Relaxed structures: FeCo4Cu3

Biaxial strain was applied to FeCo4Cu3 in the (100) plane. Positive strain is tensile. Indices refer to the conventional cell of the ordered crystal (Pmmm). On the tetragonal axes of the simpler crystal in which Cu and Fe aren't told apart, (100) is of the type {110}. The atoms and the rest of the lattice relaxed, so that the only stress is the imposed one.

FeCo4Cu3 (Pmmm), +1% biaxial strain in the (100) plane, spin-polarized, relaxed in PBEsol (VASP):
{"group": "Pmmm", "cell": {"a": 3.448, "b": 3.613, "c": 7.015}, "sites": [["Co", "1f", 0.5, 0.5, 0], ["Co", "1h", 0.5, 0.5, 0.5], ["Co", "2r", 0, 0.5, 0.2518], ["Cu", "1a", 0, 0, 0], ["Cu", "2s", 0.5, 0, 0.2489], ["Fe", "1c", 0, 0, 0.5]]}

FeCo4Cu3 (Pmmm), +2% biaxial strain in the (100) plane, spin-polarized, relaxed in PBEsol (VASP):
{"group": "Pmmm", "cell": {"a": 3.398, "b": 3.649, "c": 7.084}, "sites": [["Co", "1f", 0.5, 0.5, 0], ["Co", "1h", 0.5, 0.5, 0.5], ["Co", "2r", 0, 0.5, 0.2516], ["Cu", "1a", 0, 0, 0], ["Cu", "2s", 0.5, 0, 0.2489], ["Fe", "1c", 0, 0, 0.5]]}

FeCo4Cu3 (Pmmm), +3% biaxial strain in the (100) plane, spin-polarized, relaxed in PBEsol (VASP):
{"group": "Pmmm", "cell": {"a": 3.345, "b": 3.684, "c": 7.154}, "sites": [["Co", "1f", 0.5, 0.5, 0], ["Co", "1h", 0.5, 0.5, 0.5], ["Co", "2r", 0, 0.5, 0.2514], ["Cu", "1a", 0, 0, 0], ["Cu", "2s", 0.5, 0, 0.2488], ["Fe", "1c", 0, 0, 0.5]]}

FeCo4Cu3 (Pmmm), +3% biaxial strain in the (100) plane, other dimensions held, spin-polarized, relaxed in PBEsol (VASP):
{"group": "Pmmm", "cell": {"a": 3.495, "b": 3.684, "c": 7.154}, "sites": [["Co", "1f", 0.5, 0.5, 0], ["Co", "1h", 0.5, 0.5, 0.5], ["Co", "2r", 0, 0.5, 0.2523], ["Cu", "1a", 0, 0, 0], ["Cu", "2s", 0.5, 0, 0.2489], ["Fe", "1c", 0, 0, 0.5]]}
